Relaxed structures: CrWSb2

In CrWSb2, every Cr atom was replaced by V or Mo. Each began in the structure of CrWSb2, and the atoms and the lattice relaxed within its symmetry.

MoWSb2 (P-3m1), held on the lattice of CrWSb2, spin-polarized, relaxed in PBE (VASP):
{"group": "P-3m1", "cell": {"a": 4.034, "c": 5.949}, "sites": [["Mo", "1a", 0, 0, 0], ["Sb", "2d", "1/3", "2/3", 0.7494], ["W", "1b", 0, 0, 0.5]]}
